Relaxed structures: MgHgSe2

The amount of As in MgHgSe2 was varied, by putting it in place of one Se atom (next to 1 Hg and 3 Mg) in cells of 28, 16 and 8 atoms. In each cell the atoms and the lattice relaxed.

As substituting for Se (next to 1 Hg and 3 Mg) in MgHgSe2 (R3m), 7.14% As, relaxed in PBE (VASP):
{"group": "R3", "cell": {"a": 11.473, "c": 21.189}, "sites": [["As", "3a", 0, 0, 0.5336], ["Hg", "3a", 0, 0, 0.4144], ["Hg", "9b", 0.0566, 0.2422, 0.0599], ["Hg", "9b", 0.1417, 0.7153, 0.3914], ["Mg", "3a", 0, 0, 0.8891], ["Mg", "9b", 0.0493, 0.2431, 0.5573], ["Mg", "9b", 0.1412, 0.7124, 0.8898], ["Se", "3a", 0, 0, 0.0131], ["Se", "9b", 0.0456, 0.2359, 0.1874], ["Se", "9b", 0.0496, 0.2427, 0.6813], ["Se", "9b", 0.1429, 0.7124, 0.5199], ["Se", "9b", 0.1484, 0.711, 0.0131]]}

As substituting for Se (next to 1 Hg and 3 Mg) in MgHgSe2 (R3m), 12.5% As, relaxed in PBE (VASP):
{"group": "R3m", "cell": {"a": 8.683, "c": 21.081}, "sites": [["As", "3a", 0, 0, 0.8933], ["Hg", "3a", 0, 0, 0.7728], ["Hg", "9b", 0.0059, 0.503, 0.7458], ["Mg", "3a", 0, 0, 0.2459], ["Mg", "9b", 0.0102, 0.5051, 0.2469], ["Se", "3a", 0, 0, 0.3693], ["Se", "9b", 0.0015, 0.5007, 0.8753], ["Se", "9b", 0.0144, 0.5072, 0.3715]]}

As substituting for Se (next to 1 Hg and 3 Mg) in MgHgSe2 (R3m), 25% As, spin-polarized, relaxed in PBE (VASP):
8
Lattice="-4.2953 0 0 2.1476 3.7198 0 2.1476 1.2399 -14.4633" pbc="T T T"
Se 2.148 3.72 -13.506
Mg 0 2.48 -12.702
Se 0 2.48 -10.115
Hg -2.148 1.24 -8.92
As -2.148 1.24 -6.364
Mg 2.148 3.72 -5.366
Se 2.148 3.72 -2.774
Hg 0 2.48 -1.722
